Relaxed structures: ZnTe

The crystal structure of ZnTe was changed from wurtzite to P31, NiAs type or zinc blende. The composition was held, and the atoms and the lattice relaxed within each structure's symmetry.

ZnTe (P63/mmc), unstable to distortion according to a learned potential, relaxed in PBEsol (VASP):
{"group": "P6_3/mmc", "cell": {"a": 3.998, "c": 6.603}, "sites": [["Te", "2c", "1/3", "2/3", 0.25], ["Zn", "2a", 0, 0, 0]]}

ZnTe (P63/mmc), unstable to distortion according to a learned potential, relaxed in LDA (Quantum ESPRESSO):
{"group": "P6_3/mmc", "cell": {"a": 3.954, "c": 6.539}, "sites": [["Te", "2c", "1/3", "2/3", 0.25], ["Zn", "2a", 0, 0, 0]]}
